Relaxed structures: Cu3Fe2Co

Hydrostatic pressure was applied to Cu3Fe2Co. The atoms and the lattice relaxed at each pressure.

Cu3Fe2Co (Pm), spin-polarized, relaxed in PBEsol (GPAW):
{"group": "Pm", "cell": {"a": 2.446, "b": 4.121, "c": 6.742, "beta": 97.22}, "sites": [["Co", "1a", 0.2759, 0, 0.6833], ["Cu", "1a", 0.9024, 0, 0.0155], ["Cu", "1b", 0.0793, 0.5, 0.4835], ["Cu", "1b", 0.7709, 0.5, 0.8138], ["Fe", "1a", 0.5689, 0, 0.3525], ["Fe", "1b", 0.4026, 0.5, 0.1513]]}

Cu3Fe2Co (Pm), at 2 GPa, spin-polarized, relaxed in PBEsol (GPAW):
{"group": "Pm", "cell": {"a": 2.439, "b": 4.107, "c": 6.716, "beta": 97.48}, "sites": [["Co", "1a", 0.2719, 0, 0.6839], ["Cu", "1a", 0.9006, 0, 0.0159], ["Cu", "1b", 0.082, 0.5, 0.4831], ["Cu", "1b", 0.7723, 0.5, 0.8134], ["Fe", "1a", 0.5664, 0, 0.3527], ["Fe", "1b", 0.4068, 0.5, 0.151]]}

Cu3Fe2Co (Pm), at 4 GPa, spin-polarized, relaxed in PBEsol (GPAW):
{"group": "Pm", "cell": {"a": 2.433, "b": 4.095, "c": 6.69, "beta": 98.02}, "sites": [["Co", "1a", 0.2644, 0, 0.6847], ["Cu", "1a", 0.8975, 0, 0.0165], ["Cu", "1b", 0.0867, 0.5, 0.4825], ["Cu", "1b", 0.775, 0.5, 0.8127], ["Fe", "1a", 0.5608, 0, 0.3531], ["Fe", "1b", 0.4156, 0.5, 0.1505]]}

Cu3Fe2Co (Pm), at 6 GPa, spin-polarized, relaxed in PBEsol (GPAW):
{"group": "Pm", "cell": {"a": 2.427, "b": 4.084, "c": 6.681, "beta": 99.67}, "sites": [["Co", "1a", 0.2353, 0, 0.6861], ["Cu", "1a", 0.888, 0, 0.0175], ["Cu", "1b", 0.1051, 0.5, 0.4815], ["Cu", "1b", 0.78, 0.5, 0.8112], ["Fe", "1a", 0.5506, 0, 0.3537], ["Fe", "1b", 0.4409, 0.5, 0.1499]]}
